Computed properties of NaLiMn2Te4 (Pm)

The starting structure is that of NaMnTe2 (P3m1), with half of the Na replaced by Li in one ordered arrangement.

Method
PBE: plane-wave DFT (Quantum ESPRESSO), gave the structure
MACE-MPA-0: machine-learned potential, relaxed for itself
LAK: meta-GGA DFT (VASP), at the PBE geometry

Computing times, on virtual CPUs of a shared server
Method | k-points | One run
PBE (Quantum ESPRESSO) | 5×9×5 | 2.8 min on 16 CPUs
LAK (VASP) | 5×9×5 | not given
HSE06 (VASP) | 3×5×3 | not given
MACE-MPA-0 | n/a | under 1 s on 1 CPU
One run is the wall time to compute the 8-atom cell from scratch, at fixed geometry with those k-points, plus any analysis of its bands, orbitals and charges, which differs between methods.

A machine-learned potential finds that this structure, once disturbed, distorts and gains at least 45 meV per atom. The density of states is a broadened average over interpolated bands, and can be 20% or more from the value at the Fermi level itself. The formation energy's elemental references include antiferromagnetic fcc Mn. The spins were started parallel, and another order may lie lower. A review of the runs doubts the density of states from PBE (Quantum ESPRESSO), as the average over energy may be far from the value at the Fermi level itself, and can even change the other way.

Properties
Property | Method and value
Formation energy (eV/atom) | PBE gives −0.316, MACE-MPA-0 gives −0.362
Spin moment per atom (μB) | PBE gives 1.01, LAK gives 1.00
Volume per atom (Å³) | PBE gives 29.97, MACE-MPA-0 gives 30.13
Density of states at E_F (states/eV per atom) | PBE gives 0.45, LAK gives 0.27

It has no band gap in PBE, and the states at the Fermi level are mainly Te p.

Stability
At 0 K, MACE-MPA-0 finds it unstable, with imaginary vibration at the zone centre (down to 27i cm⁻¹).

Structure
data_NaLiMn2Te4
_symmetry_space_group_name_H-M 'Pm'
_symmetry_Int_Tables_number 6
_cell_length_a 7.413
_cell_length_b 4.331
_cell_length_c 7.469
_cell_angle_alpha 90
_cell_angle_beta 90.47
_cell_angle_gamma 90
loop_
_atom_site_label
_atom_site_fract_x
_atom_site_fract_y
_atom_site_fract_z
Li1 0.9815 0 0.0175
Na1 0.5102 0.5 0.0596
Mn1 0.3274 0 0.6143
Mn2 0.8389 0.5 0.5954
Te1 0.2755 0 0.2757
Te2 0.1663 0.5 0.7699
Te3 0.8949 0.5 0.2553
Te4 0.6719 0 0.7444